Relaxed structures: CuAl3

In CuAl3, every Al atom was replaced by Ru or Sn. Each began in the structure of CuAl3, and the atoms and the lattice relaxed within its symmetry.

CuRu3 (P4/mmm), relaxed in PBE (VASP):
{"group": "P4/mmm", "cell": {"a": 2.684, "c": 7.439}, "sites": [["Cu", "1c", 0.5, 0.5, 0], ["Ru", "1d", 0.5, 0.5, 0.5], ["Ru", "2g", 0, 0, 0.2498]]}

CuRu3 (P4/mmm), relaxed in r2SCAN (our DFT code):
{"group": "P4/mmm", "cell": {"a": 2.672, "c": 7.363}, "sites": [["Cu", "1c", 0.5, 0.5, 0], ["Ru", "1d", 0.5, 0.5, 0.5], ["Ru", "2g", 0, 0, 0.2476]]}

CuSn3 (P4/mmm), unstable to distortion according to a learned potential, relaxed in PBE (VASP):
{"group": "P4/mmm", "cell": {"a": 3.28, "c": 8.714}, "sites": [["Cu", "1c", 0.5, 0.5, 0], ["Sn", "1d", 0.5, 0.5, 0.5], ["Sn", "2g", 0, 0, 0.2006]]}

CuSn3 (P4/mmm), unstable to distortion according to a learned potential, relaxed in r2SCAN (our DFT code):
{"group": "P4/mmm", "cell": {"a": 3.232, "c": 8.749}, "sites": [["Cu", "1c", 0.5, 0.5, 0], ["Sn", "1d", 0.5, 0.5, 0.5], ["Sn", "2g", 0, 0, 0.1975]]}

CuRu3 (P4/mmm), held on the lattice of CuAl3, relaxed in PBEsol (our DFT code):
{"group": "P4/mmm", "cell": {"a": 2.777, "c": 7.611}, "sites": [["Cu", "1c", 0.5, 0.5, 0], ["Ru", "1d", 0.5, 0.5, 0.5], ["Ru", "2g", 0, 0, 0.2559]]}

CuRu3 (P4/mmm), held on the lattice of CuAl3, relaxed in PBE (VASP):
{"group": "P4/mmm", "cell": {"a": 2.798, "c": 7.702}, "sites": [["Cu", "1c", 0.5, 0.5, 0], ["Ru", "1d", 0.5, 0.5, 0.5], ["Ru", "2g", 0, 0, 0.2583]]}

CuRu3 (P4/mmm), held on the lattice of CuAl3, relaxed in r2SCAN (our DFT code):
{"group": "P4/mmm", "cell": {"a": 2.77, "c": 7.612}, "sites": [["Cu", "1c", 0.5, 0.5, 0], ["Ru", "1d", 0.5, 0.5, 0.5], ["Ru", "2g", 0, 0, 0.2547]]}
